Relaxed structures: Pb2ZrSnSe6

In Pb2ZrSnSe6, every Sn atom was replaced by Ti or Hf. Each began in the structure of Pb2ZrSnSe6, and the atoms and the lattice relaxed within its symmetry.

Pb2ZrSnSe6 (Cm), relaxed in PBEsol (GPAW):
{"group": "Cm", "cell": {"a": 12.741, "b": 8.654, "c": 5.689, "beta": 96.87}, "sites": [["Pb", "4b", 0.3203, 0.2529, 0.9094], ["Se", "2a", 0.1908, 0.5, 0.6008], ["Se", "2a", 0.2282, 0, 0.5555], ["Se", "2a", 0.4771, 0, 0.0303], ["Se", "2a", 0.4881, 0.5, 0.043], ["Se", "4b", 0.4147, 0.2717, 0.4756], ["Sn", "2a", 0.0385, 0, 0.6285], ["Zr", "2a", 0.0003, 0.5, 0.586]]}

Pb2ZrSnSe6 (Cm), relaxed in PBE (VASP) (doubtful: it relaxed to a cell whose proportions differ from the given one's by over 8%):
{"group": "Cm", "cell": {"a": 13.354, "b": 8.671, "c": 6.22, "beta": 99.91}, "sites": [["Pb", "4b", 0.3261, 0.2518, 0.8789], ["Se", "2a", 0.1887, 0.5, 0.6159], ["Se", "2a", 0.2101, 0, 0.5737], ["Se", "2a", 0.483, 0, 0.0096], ["Se", "2a", 0.4888, 0.5, 0.0312], ["Se", "4b", 0.4163, 0.2656, 0.4786], ["Sn", "2a", 0.0321, 0, 0.6531], ["Zr", "2a", 0.0056, 0.5, 0.6156]]}

Pb2ZrSnSe6 (Cm), relaxed in rSCAN (VASP):
{"group": "Cm", "cell": {"a": 13.188, "b": 8.637, "c": 6.052, "beta": 98.75}, "sites": [["Pb", "4b", 0.3238, 0.252, 0.8884], ["Se", "2a", 0.1908, 0.5, 0.6077], ["Se", "2a", 0.2119, 0, 0.5698], ["Se", "2a", 0.4814, 0, 0.0121], ["Se", "2a", 0.4875, 0.5, 0.0328], ["Se", "4b", 0.4173, 0.2675, 0.4801], ["Sn", "2a", 0.0327, 0, 0.6478], ["Zr", "2a", 0.0065, 0.5, 0.6067]]}

Pb2ZrHfSe6 (Cm), relaxed in PBE (VASP):
{"group": "Cm", "cell": {"a": 13.803, "b": 9.392, "c": 5.37, "beta": 102.92}, "sites": [["Hf", "2a", 0.484, 0.5, 0.4465], ["Pb", "4b", 0.1721, 0.2502, 0.093], ["Se", "2a", 0.0199, 0, 0.9746], ["Se", "2a", 0.0212, 0.5, 0.9767], ["Se", "2a", 0.3013, 0, 0.3586], ["Se", "2a", 0.3022, 0.5, 0.3577], ["Se", "4b", 0.0753, 0.248, 0.5168], ["Zr", "2a", 0.4837, 0, 0.4524]]}

Pb2ZrHfSe6 (Cm), relaxed in rSCAN (VASP):
{"group": "Cm", "cell": {"a": 12.771, "b": 9.622, "c": 5.245, "beta": 96.71}, "sites": [["Hf", "2a", 0.0174, 0, 0.5507], ["Pb", "4b", 0.3171, 0.2495, 0.9308], ["Se", "2a", 0.2086, 0, 0.5953], ["Se", "2a", 0.2096, 0.5, 0.5952], ["Se", "2a", 0.4682, 0, 0.0292], ["Se", "2a", 0.4712, 0.5, 0.0297], ["Se", "4b", 0.4331, 0.2521, 0.5016], ["Zr", "2a", 0.0175, 0.5, 0.5491]]}
